Relaxed structures: TbNiBC

In TbNiBC, one Ni atom in 8 was replaced by Fe or Ag. All runs used one cell of 32 atoms, in which the atoms and the lattice relaxed.

TbNiBC (P4/nmm), spin-polarized, relaxed in PBEsol:
{"group": "P4/nmm", "origin": 2, "cell": {"a": 3.509, "c": 7.473}, "sites": [["B", "2c", 0.25, 0.25, 0.8518], ["C", "2c", 0.25, 0.25, 0.6497], ["Ni", "2a", 0.25, 0.75, 0], ["Tb", "2c", 0.25, 0.25, 0.3328]]}

Fe substituting for Ni in TbNiBC (P4/nmm), 1 in 8, spin-polarized, relaxed in PBEsol:
{"group": "I-4m2", "cell": {"a": 7.013, "c": 14.94}, "sites": [["B", "8i", 0, 0.2403, 0.0741], ["B", "8i", 0, 0.2496, 0.5737], ["C", "8i", 0, 0.2495, 0.6749], ["C", "8i", 0, 0.2522, 0.1759], ["Fe", "2a", 0, 0, 0], ["Ni", "2b", 0, 0, 0.5], ["Ni", "4f", 0, 0.5, 0.0003], ["Ni", "8g", 0.2488, 0.2488, 0.5], ["Tb", "8i", 0, 0.249, 0.8338], ["Tb", "8i", 0, 0.2507, 0.3336]]}

Fe substituting for Ni in TbNiBC (P4/nmm), 1 in 8, spin-polarized, relaxed in HSE06:
{"group": "I-4m2", "cell": {"a": 7.231, "c": 14.949}, "sites": [["B", "8i", 0, 0.2487, 0.569], ["B", "8i", 0, 0.2548, 0.0725], ["C", "8i", 0, 0.2496, 0.1712], ["C", "8i", 0, 0.2507, 0.6685], ["Fe", "2a", 0, 0, 0], ["Ni", "2b", 0, 0, 0.5], ["Ni", "4f", 0, 0.5, 0.0003], ["Ni", "8g", 0.2493, 0.2493, 0.5], ["Tb", "8i", 0, 0.2492, 0.3344], ["Tb", "8i", 0, 0.2506, 0.8329]]}

Ag substituting for Ni in TbNiBC (P4/nmm), 1 in 8, spin-polarized, relaxed in PBEsol:
{"group": "I-4m2", "cell": {"a": 7.058, "c": 15.114}, "sites": [["Ag", "2a", 0, 0, 0], ["B", "8i", 0, 0.2491, 0.5758], ["B", "8i", 0, 0.2716, 0.0779], ["C", "8i", 0, 0.2501, 0.1761], ["C", "8i", 0, 0.2508, 0.6758], ["Ni", "2b", 0, 0, 0.5], ["Ni", "4f", 0, 0.5, 0.5014], ["Ni", "8g", 0.2451, 0.2451, 0.5], ["Tb", "8i", 0, 0.2484, 0.3331], ["Tb", "8i", 0, 0.2516, 0.8319]]}

Ag substituting for Ni in TbNiBC (P4/nmm), 1 in 8, spin-polarized, relaxed in r2SCAN:
{"group": "I-4m2", "cell": {"a": 7.188, "c": 15.196}, "sites": [["Ag", "2a", 0, 0, 0], ["B", "8i", 0, 0.2485, 0.5736], ["B", "8i", 0, 0.2724, 0.0762], ["C", "8i", 0, 0.2502, 0.173], ["C", "8i", 0, 0.251, 0.6724], ["Ni", "2b", 0, 0, 0.5], ["Ni", "4f", 0, 0.5, 0.501], ["Ni", "8g", 0.2448, 0.2448, 0.5], ["Tb", "8i", 0, 0.2483, 0.3328], ["Tb", "8i", 0, 0.2515, 0.8313]]}
